Relaxed structures: MgBeSn2As4

In MgBeSn2As4, every Sn atom was replaced by Ge or Pb. Each began in the structure of MgBeSn2As4, and the atoms and the lattice relaxed within its symmetry.

MgBeSn2As4 (I-4), relaxed in rVV10 (VASP):
{"group": "I-4", "cell": {"a": 5.887, "c": 11.983}, "sites": [["As", "8g", 0.2162, 0.2735, 0.8659], ["Be", "2d", 0, 0.5, 0.75], ["Mg", "2a", 0, 0, 0], ["Sn", "2b", 0, 0, 0.5], ["Sn", "2c", 0, 0.5, 0.25]]}

MgBeSn2As4 (I-4), relaxed in SOGGA11 (VASP):
{"group": "I-4", "cell": {"a": 5.788, "c": 11.807}, "sites": [["As", "8g", 0.2191, 0.2753, 0.8649], ["Be", "2d", 0, 0.5, 0.75], ["Mg", "2a", 0, 0, 0], ["Sn", "2b", 0, 0, 0.5], ["Sn", "2c", 0, 0.5, 0.25]]}

MgBeSn2As4 (I-4), relaxed in rSCAN (VASP):
{"group": "I-4", "cell": {"a": 5.807, "c": 11.765}, "sites": [["As", "8g", 0.2216, 0.2727, 0.866], ["Be", "2d", 0, 0.5, 0.75], ["Mg", "2a", 0, 0, 0], ["Sn", "2b", 0, 0, 0.5], ["Sn", "2c", 0, 0.5, 0.25]]}

MgBeSn2As4 (I-4), relaxed in HSE12s (our DFT code):
{"group": "I-4", "cell": {"a": 5.799, "c": 11.738}, "sites": [["As", "8g", 0.2235, 0.2731, 0.8658], ["Be", "2d", 0, 0.5, 0.75], ["Mg", "2a", 0, 0, 0], ["Sn", "2b", 0, 0, 0.5], ["Sn", "2c", 0, 0.5, 0.25]]}

MgBeGe2As4 (I-4), relaxed in rVV10 (VASP):
{"group": "I-4", "cell": {"a": 5.717, "c": 11.424}, "sites": [["As", "8g", 0.2277, 0.7407, 0.6336], ["Be", "2d", 0, 0.5, 0.75], ["Ge", "2b", 0, 0, 0.5], ["Ge", "2c", 0, 0.5, 0.25], ["Mg", "2a", 0, 0, 0]]}

MgBeGe2As4 (I-4), relaxed in SOGGA11 (VASP):
{"group": "I-4", "cell": {"a": 5.63, "c": 11.143}, "sites": [["As", "8g", 0.226, 0.7468, 0.6349], ["Be", "2d", 0, 0.5, 0.75], ["Ge", "2b", 0, 0, 0.5], ["Ge", "2c", 0, 0.5, 0.25], ["Mg", "2a", 0, 0, 0]]}

MgBeGe2As4 (I-4), relaxed in rSCAN (VASP):
{"group": "I-4", "cell": {"a": 5.635, "c": 11.191}, "sites": [["As", "8g", 0.2286, 0.746, 0.6336], ["Be", "2d", 0, 0.5, 0.75], ["Ge", "2b", 0, 0, 0.5], ["Ge", "2c", 0, 0.5, 0.25], ["Mg", "2a", 0, 0, 0]]}

MgBeGe2As4 (I-4), relaxed in HSE06 (our DFT code):
{"group": "I-4", "cell": {"a": 5.633, "c": 11.179}, "sites": [["As", "8g", 0.228, 0.747, 0.6338], ["Be", "2d", 0, 0.5, 0.75], ["Ge", "2b", 0, 0, 0.5], ["Ge", "2c", 0, 0.5, 0.25], ["Mg", "2a", 0, 0, 0]]}

MgBeGe2As4 (I-4), relaxed in HSE12s (our DFT code):
{"group": "I-4", "cell": {"a": 5.628, "c": 11.159}, "sites": [["As", "8g", 0.2283, 0.7478, 0.6338], ["Be", "2d", 0, 0.5, 0.75], ["Ge", "2b", 0, 0, 0.5], ["Ge", "2c", 0, 0.5, 0.25], ["Mg", "2a", 0, 0, 0]]}

MgBePb2As4 (I-4), relaxed in PBEsol (our DFT code):
{"group": "I-4", "cell": {"a": 5.847, "c": 12.072}, "sites": [["As", "8g", 0.2053, 0.2764, 0.8651], ["Be", "2d", 0, 0.5, 0.75], ["Mg", "2a", 0, 0, 0], ["Pb", "2b", 0, 0, 0.5], ["Pb", "2c", 0, 0.5, 0.25]]}

MgBePb2As4 (I-4), relaxed in rVV10 (VASP):
{"group": "I-4", "cell": {"a": 5.967, "c": 12.307}, "sites": [["As", "8g", 0.2005, 0.2757, 0.8656], ["Be", "2d", 0, 0.5, 0.75], ["Mg", "2a", 0, 0, 0], ["Pb", "2b", 0, 0, 0.5], ["Pb", "2c", 0, 0.5, 0.25]]}

MgBePb2As4 (I-4), relaxed in SOGGA11 (VASP):
{"group": "I-4", "cell": {"a": 5.843, "c": 12.163}, "sites": [["As", "8g", 0.2042, 0.2771, 0.8649], ["Be", "2d", 0, 0.5, 0.75], ["Mg", "2a", 0, 0, 0], ["Pb", "2b", 0, 0, 0.5], ["Pb", "2c", 0, 0.5, 0.25]]}

MgBePb2As4 (I-4), relaxed in rSCAN (VASP):
{"group": "I-4", "cell": {"a": 5.888, "c": 12.084}, "sites": [["As", "8g", 0.2061, 0.2744, 0.8657], ["Be", "2d", 0, 0.5, 0.75], ["Mg", "2a", 0, 0, 0], ["Pb", "2b", 0, 0, 0.5], ["Pb", "2c", 0, 0.5, 0.25]]}

MgBePb2As4 (I-4), relaxed in HSE12s (our DFT code):
{"group": "I-4", "cell": {"a": 5.87, "c": 12.015}, "sites": [["As", "8g", 0.2106, 0.2746, 0.8656], ["Be", "2d", 0, 0.5, 0.75], ["Mg", "2a", 0, 0, 0], ["Pb", "2b", 0, 0, 0.5], ["Pb", "2c", 0, 0.5, 0.25]]}

MgBeGe2As4 (I-4), held on the lattice of MgBeSn2As4, relaxed in r2SCAN (our DFT code):
{"group": "I-4", "cell": {"a": 5.809, "c": 11.768}, "sites": [["As", "8g", 0.2301, 0.7498, 0.633], ["Be", "2d", 0, 0.5, 0.75], ["Ge", "2b", 0, 0, 0.5], ["Ge", "2c", 0, 0.5, 0.25], ["Mg", "2a", 0, 0, 0]]}

MgBeGe2As4 (I-4), held on the lattice of MgBeSn2As4, relaxed in PBEsol (our DFT code):
{"group": "I-4", "cell": {"a": 5.78, "c": 11.757}, "sites": [["As", "8g", 0.2283, 0.7477, 0.6337], ["Be", "2d", 0, 0.5, 0.75], ["Ge", "2b", 0, 0, 0.5], ["Ge", "2c", 0, 0.5, 0.25], ["Mg", "2a", 0, 0, 0]]}

MgBeGe2As4 (I-4), held on the lattice of MgBeSn2As4, relaxed in rVV10 (VASP):
{"group": "I-4", "cell": {"a": 5.888, "c": 11.984}, "sites": [["As", "8g", 0.2286, 0.7424, 0.6332], ["Be", "2d", 0, 0.5, 0.75], ["Ge", "2b", 0, 0, 0.5], ["Ge", "2c", 0, 0.5, 0.25], ["Mg", "2a", 0, 0, 0]]}

MgBeGe2As4 (I-4), held on the lattice of MgBeSn2As4, relaxed in SOGGA11 (VASP):
{"group": "I-4", "cell": {"a": 5.788, "c": 11.806}, "sites": [["As", "8g", 0.2273, 0.7502, 0.6344], ["Be", "2d", 0, 0.5, 0.75], ["Ge", "2b", 0, 0, 0.5], ["Ge", "2c", 0, 0.5, 0.25], ["Mg", "2a", 0, 0, 0]]}

MgBeGe2As4 (I-4), held on the lattice of MgBeSn2As4, relaxed in rSCAN (VASP):
{"group": "I-4", "cell": {"a": 5.807, "c": 11.765}, "sites": [["As", "8g", 0.2302, 0.749, 0.6329], ["Be", "2d", 0, 0.5, 0.75], ["Ge", "2b", 0, 0, 0.5], ["Ge", "2c", 0, 0.5, 0.25], ["Mg", "2a", 0, 0, 0]]}

MgBeGe2As4 (I-4), held on the lattice of MgBeSn2As4, relaxed in HSE06 (our DFT code):
{"group": "I-4", "cell": {"a": 5.803, "c": 11.755}, "sites": [["As", "8g", 0.2296, 0.7501, 0.6332], ["Be", "2d", 0, 0.5, 0.75], ["Ge", "2b", 0, 0, 0.5], ["Ge", "2c", 0, 0.5, 0.25], ["Mg", "2a", 0, 0, 0]]}

MgBeGe2As4 (I-4), held on the lattice of MgBeSn2As4, relaxed in HSE12s (our DFT code):
{"group": "I-4", "cell": {"a": 5.799, "c": 11.739}, "sites": [["As", "8g", 0.2299, 0.751, 0.6331], ["Be", "2d", 0, 0.5, 0.75], ["Ge", "2b", 0, 0, 0.5], ["Ge", "2c", 0, 0.5, 0.25], ["Mg", "2a", 0, 0, 0]]}
